Relaxed structures: AuHgPb8

Biaxial strain was applied to AuHgPb8 in the (010) plane. Positive strain is tensile. Indices refer to the conventional cell of the ordered crystal (C222). The atoms and the rest of the lattice relaxed, so that the only stress is the imposed one.

AuHgPb8 (C222), -3% biaxial strain in the (010) plane, relaxed in PBE:
{"group": "C222", "cell": {"a": 7.027, "b": 12.797, "c": 6.755}, "sites": [["Au", "2a", 0, 0, 0], ["Hg", "2c", 0, 0.5, 0.5], ["Pb", "8l", 0.1582, 0.1324, 0.6789], ["Pb", "8l", 0.1744, 0.3703, 0.1644]]}

AuHgPb8 (C222), -1.5% biaxial strain in the (010) plane, relaxed in PBE:
{"group": "C222", "cell": {"a": 7.136, "b": 12.585, "c": 6.859}, "sites": [["Au", "2a", 0, 0, 0], ["Hg", "2c", 0, 0.5, 0.5], ["Pb", "8l", 0.1566, 0.1309, 0.6769], ["Pb", "8l", 0.1738, 0.3722, 0.1611]]}

AuHgPb8 (C222), +1.5% biaxial strain in the (010) plane, relaxed in PBE:
{"group": "C222", "cell": {"a": 7.354, "b": 12.15, "c": 7.068}, "sites": [["Au", "2a", 0, 0, 0], ["Hg", "2c", 0, 0.5, 0.5], ["Pb", "8l", 0.152, 0.1275, 0.673], ["Pb", "8l", 0.1719, 0.3769, 0.154]]}

AuHgPb8 (C222), +3% biaxial strain in the (010) plane, relaxed in PBE:
{"group": "C222", "cell": {"a": 7.462, "b": 11.948, "c": 7.172}, "sites": [["Au", "2a", 0, 0, 0], ["Hg", "2c", 0, 0.5, 0.5], ["Pb", "8l", 0.1493, 0.1264, 0.672], ["Pb", "8l", 0.1711, 0.3788, 0.1513]]}

AuHgPb8 (C222), +3% biaxial strain in the (010) plane, other dimensions held, relaxed in PBE:
{"group": "C222", "cell": {"a": 7.462, "b": 12.334, "c": 7.172}, "sites": [["Au", "2a", 0, 0, 0], ["Hg", "2c", 0, 0.5, 0.5], ["Pb", "8l", 0.1527, 0.1246, 0.6722], ["Pb", "8l", 0.1748, 0.3796, 0.1508]]}
